Relaxed structures: LiTiRhPb

A uniaxial stress strained LiTiRhPb along [001]. Positive strain is tensile. The atoms and the rest of the lattice relaxed, so that the only stress is the imposed one.

LiTiRhPb (F-43m), relaxed in AM05 (VASP):
{"group": "F-43m", "cell": {"a": 6.314}, "sites": [["Li", "4a", 0, 0, 0], ["Pb", "4d", 0.25, 0.25, 0.75], ["Rh", "4b", 0, 0, 0.5], ["Ti", "4c", 0.25, 0.25, 0.25]]}

LiTiRhPb (F-43m), relaxed in MS-B86bl (VASP):
{"group": "F-43m", "cell": {"a": 6.364}, "sites": [["Li", "4a", 0, 0, 0], ["Pb", "4c", 0.25, 0.25, 0.25], ["Rh", "4b", 0, 0, 0.5], ["Ti", "4d", 0.25, 0.25, 0.75]]}

LiTiRhPb (F-43m), -0.5% uniaxial strain along [001], relaxed in r2SCAN (our DFT code):
{"group": "I-4m2", "cell": {"a": 4.503, "c": 6.325}, "sites": [["Li", "2a", 0, 0, 0], ["Pb", "2c", 0, 0.5, 0.25], ["Rh", "2b", 0, 0, 0.5], ["Ti", "2d", 0, 0.5, 0.75]]}

LiTiRhPb (F-43m), -0.5% uniaxial strain along [001], relaxed in PBEsol (our DFT code):
{"group": "I-4m2", "cell": {"a": 4.476, "c": 6.286}, "sites": [["Li", "2a", 0, 0, 0], ["Pb", "2c", 0, 0.5, 0.25], ["Rh", "2b", 0, 0, 0.5], ["Ti", "2d", 0, 0.5, 0.75]]}

LiTiRhPb (F-43m), -0.5% uniaxial strain along [001], relaxed in MS-B86bl (VASP):
{"group": "I-4m2", "cell": {"a": 4.508, "c": 6.332}, "sites": [["Li", "2a", 0, 0, 0], ["Pb", "2c", 0, 0.5, 0.25], ["Rh", "2b", 0, 0, 0.5], ["Ti", "2d", 0, 0.5, 0.75]]}

LiTiRhPb (F-43m), +0.5% uniaxial strain along [001], relaxed in r2SCAN (our DFT code):
{"group": "I-4m2", "cell": {"a": 4.486, "c": 6.388}, "sites": [["Li", "2a", 0, 0, 0], ["Pb", "2c", 0, 0.5, 0.25], ["Rh", "2b", 0, 0, 0.5], ["Ti", "2d", 0, 0.5, 0.75]]}

LiTiRhPb (F-43m), +0.5% uniaxial strain along [001], relaxed in PBEsol (our DFT code):
{"group": "I-4m2", "cell": {"a": 4.458, "c": 6.349}, "sites": [["Li", "2a", 0, 0, 0], ["Pb", "2c", 0, 0.5, 0.25], ["Rh", "2b", 0, 0, 0.5], ["Ti", "2d", 0, 0.5, 0.75]]}

LiTiRhPb (F-43m), +0.5% uniaxial strain along [001], relaxed in MS-B86bl (VASP):
{"group": "I-4m2", "cell": {"a": 4.493, "c": 6.396}, "sites": [["Li", "2a", 0, 0, 0], ["Pb", "2c", 0, 0.5, 0.25], ["Rh", "2b", 0, 0, 0.5], ["Ti", "2d", 0, 0.5, 0.75]]}

LiTiRhPb (F-43m), +1% uniaxial strain along [001], relaxed in r2SCAN (our DFT code):
{"group": "I-4m2", "cell": {"a": 4.477, "c": 6.42}, "sites": [["Li", "2a", 0, 0, 0], ["Pb", "2c", 0, 0.5, 0.25], ["Rh", "2b", 0, 0, 0.5], ["Ti", "2d", 0, 0.5, 0.75]]}

LiTiRhPb (F-43m), +1% uniaxial strain along [001], relaxed in PBEsol (our DFT code):
{"group": "I-4m2", "cell": {"a": 4.45, "c": 6.381}, "sites": [["Li", "2a", 0, 0, 0], ["Pb", "2c", 0, 0.5, 0.25], ["Rh", "2b", 0, 0, 0.5], ["Ti", "2d", 0, 0.5, 0.75]]}

LiTiRhPb (F-43m), +1% uniaxial strain along [001], relaxed in AM05 (VASP):
{"group": "I-4m2", "cell": {"a": 4.448, "c": 6.377}, "sites": [["Li", "2a", 0, 0, 0], ["Pb", "2c", 0, 0.5, 0.25], ["Rh", "2b", 0, 0, 0.5], ["Ti", "2d", 0, 0.5, 0.75]]}

LiTiRhPb (F-43m), +1% uniaxial strain along [001], relaxed in MS-B86bl (VASP):
{"group": "I-4m2", "cell": {"a": 4.485, "c": 6.428}, "sites": [["Li", "2a", 0, 0, 0], ["Pb", "2c", 0, 0.5, 0.25], ["Rh", "2b", 0, 0, 0.5], ["Ti", "2d", 0, 0.5, 0.75]]}

LiTiRhPb (F-43m), +1% uniaxial strain along [001], other dimensions held, relaxed in r2SCAN (our DFT code):
{"group": "I-4m2", "cell": {"a": 4.495, "c": 6.42}, "sites": [["Li", "2a", 0, 0, 0], ["Pb", "2c", 0, 0.5, 0.25], ["Rh", "2b", 0, 0, 0.5], ["Ti", "2d", 0, 0.5, 0.75]]}

LiTiRhPb (F-43m), +1% uniaxial strain along [001], other dimensions held, relaxed in PBEsol (our DFT code):
{"group": "I-4m2", "cell": {"a": 4.467, "c": 6.381}, "sites": [["Li", "2a", 0, 0, 0], ["Pb", "2c", 0, 0.5, 0.25], ["Rh", "2b", 0, 0, 0.5], ["Ti", "2d", 0, 0.5, 0.75]]}

LiTiRhPb (F-43m), +1% uniaxial strain along [001], other dimensions held, relaxed in MS-B86bl (VASP):
{"group": "I-4m2", "cell": {"a": 4.5, "c": 6.428}, "sites": [["Li", "2a", 0, 0, 0], ["Pb", "2c", 0, 0.5, 0.25], ["Rh", "2b", 0, 0, 0.5], ["Ti", "2d", 0, 0.5, 0.75]]}
